Computed properties of Y6CrIn2N3 (C2/m)

Y6CrIn2N3 was modelled from Y2InN (R-3m) by replacing 33.3% of the In by Cr in an ordered pattern.

PBEsol: plane-wave DFT, gave the structure
HSE06: hybrid DFT, relaxed for itself
MACE-MPA-0: machine-learned potential, relaxed for itself

Computing times, on virtual CPUs of a shared AMD EPYC server
Method | k-points | One run
PBEsol | 6×6×4 | 2.1 min on 1 CPU
r2SCAN | 6×6×4 | 1.7 min on 2 CPUs
HSE06 | 6×6×4 | 2.5 min on 12 CPUs
MACE-MPA-0 | n/a | under 1 s on 1 CPU
PBEsol+DMFT (w2dynamics) | 6×6×4 | not given
One run is the wall time to compute the 12-atom cell from scratch, at fixed geometry with those k-points, plus any analysis of its bands, orbitals and charges, which differs between methods. DMFT's k-points and times are for primitive cells, which can have fewer atoms, and one run covers its bands and all the iterations of its loop.

HSE06 tends to make a metal's bands too wide and its moments too large, so a GGA is often nearer to measurement. Bulk Y6CrIn2N3 was computed with parallel spins. At its relaxed geometry under PBEsol, the lower of two antiparallel starts ends within 15 meV per magnetic atom, so the true order is left open.

The crystal is monoclinic (C2/m). Its primitive cell in extended XYZ format, in Å:
12
Lattice="-5.1799 2.9919 -0.0017 5.1788 2.99 0.0034 -1.7301 -0.9989 -7.7991" pbc="T T T"
N -1.739 1.014 -3.9
N 0.008 3.969 -3.898
N 1.724 0.996 -3.898
Y 3.446 1.99 -2.573
Y -0.003 1.997 -2.563
Y -3.452 1.991 -2.564
Y -1.728 2.986 -5.235
Y 0.002 0.001 -5.223
Y 1.72 2.992 -5.233
Cr 0 0 0
In 1.732 2.98 0.002
In -1.733 3.002 0

Property | PBEsol | HSE06 | MACE-MPA-0
Formation energy (eV/atom) | −0.914 | −1.000 | −0.881
Spin moment per atom (μB) | 0.36 | 0.43 | n/a
Volume per atom (Å³) | 20.13 | 20.93 | 20.74
Bulk modulus (GPa) | 82 | n/a | 77

It has no band gap in PBEsol. It has none in HSE06 either. Dynamical mean-field theory (PBEsol+DMFT in w2dynamics; U = 5.7 eV and J = 0.7 eV on Cr d; a static U of 6 eV on N p) describes the paramagnet at 600 K. Such results depend on U and J, and some true Mott insulators stay metals. The paramagnet is a metal whose carriers scatter off the localised d electrons of Cr, so no mass enhancement is given. It has unscreened d moments of up to 4.6 μB.

At 0 K, PBEsol finds no imaginary vibration at the zone centre, though r2SCAN in a DFT program finds it unstable, with imaginary vibration at the zone centre (down to 545i cm⁻¹). Its PBEsol energy of mixing from Y2InN and Y2CrN in the R-3m structure is −7 meV/atom.